Relaxed structures: Sn5Se5S

Films of Sn5Se5S with (100) faces were cut to different thicknesses. Each has the bulk's composition, and bare surfaces. Indices refer to the conventional cell of the ordered crystal (C2/m). The in-plane lattice was held at the bulk's, and all atoms relaxed.

The (100) surface of Sn5Se5S (C2/m), 6.1 Å film, relaxed in r2SCAN:
11
Lattice="8.269 0 0 0 5.8092 0 0 0 17.1816" pbc="T T F"
Sn 4.229 0 6.693
Sn 8.228 0 6.693
Se 0.227 2.905 6.68
Se 3.961 2.905 6.68
S 2.094 0 8.591
Se 6.229 0 8.591
Sn 2.094 2.905 8.591
Sn 4.229 0 10.488
Sn 8.228 0 10.488
Se 0.227 2.905 10.502
Se 3.961 2.905 10.502

The (100) surface of Sn5Se5S (C2/m), 6.1 Å film, relaxed in PBEsol:
11
Lattice="8.1869 0 0 0 5.7617 0 0 0 17.1816" pbc="T T F"
Sn 4.182 0 6.714
Sn 8.152 0 6.714
Se 0.199 2.881 6.663
Se 3.948 2.881 6.664
S 2.073 0 8.591
Se 6.167 0 8.591
Sn 2.073 2.881 8.591
Sn 4.182 0 10.468
Sn 8.152 0 10.468
Se 0.199 2.881 10.518
Se 3.948 2.881 10.518

The (100) surface of Sn5Se5S (C2/m), 18.3 Å film, relaxed in r2SCAN:
33
Lattice="8.269 0 0 0 5.8092 0 0 0 29.3889" pbc="T T F"
Se 0.076 2.905 6.113
Se 4.151 2.905 6.279
Sn 8.209 0 6.502
Sn 4.282 0 6.632
Sn 2.047 2.905 7.841
S 2.058 0 8.141
Se 6.326 0 8.453
Sn 4.159 0 10.616
Sn 8.253 0 10.565
Se 0.099 2.905 10.755
Se 4.054 2.905 10.825
Se 6.217 0 12.543
Se 2.136 0 12.625
Sn 2.052 2.905 12.695
Sn 6.278 2.905 12.664
Sn 4.188 0 14.694
Se 0.054 2.905 14.694
S 4.188 2.905 14.694
Sn 2.099 2.905 16.725
Sn 6.325 2.905 16.694
Se 2.16 0 16.846
Se 6.241 0 16.764
Se 0.009 2.905 18.634
Se 4.323 2.905 18.564
Sn 0.124 0 18.824
Sn 4.218 0 18.773
Se 2.051 0 20.936
S 6.319 0 21.248
Sn 6.329 2.905 21.548
Sn 4.095 0 22.757
Sn 0.168 0 22.887
Se 4.226 2.905 23.11
Se 0.032 2.905 23.275

The (100) surface of Sn5Se5S (C2/m), 18.3 Å film, relaxed in PBEsol:
33
Lattice="8.1869 0 0 0 5.7617 0 0 0 29.3889" pbc="T T F"
Se 0.082 2.881 6.511
Se 4.069 2.881 6.578
Sn 4.2 0 6.817
Sn 8.129 0 6.762
Sn 2.05 2.881 8.241
S 2.045 0 8.442
Se 6.191 0 8.667
Sn 0.017 0 10.658
Sn 4.114 0 10.724
Se 0.104 2.881 10.697
Se 4.07 2.881 10.716
Se 6.175 0 12.636
Se 2.061 0 12.721
Sn 2.062 2.881 12.668
Sn 6.223 2.881 12.699
Sn 4.147 0 14.694
Se 0.053 2.881 14.694
S 4.147 2.881 14.694
Se 6.233 0 16.668
Sn 2.071 2.881 16.69
Sn 6.231 2.881 16.721
Se 2.119 0 16.753
Sn 0.089 0 18.731
Sn 4.179 0 18.665
Se 0.003 2.881 18.692
Se 4.224 2.881 18.673
Se 2.103 0 20.722
S 6.248 0 20.946
Sn 6.244 2.881 21.148
Sn 0.165 0 22.627
Sn 4.093 0 22.572
Se 4.225 2.881 22.811
Se 0.025 2.881 22.878
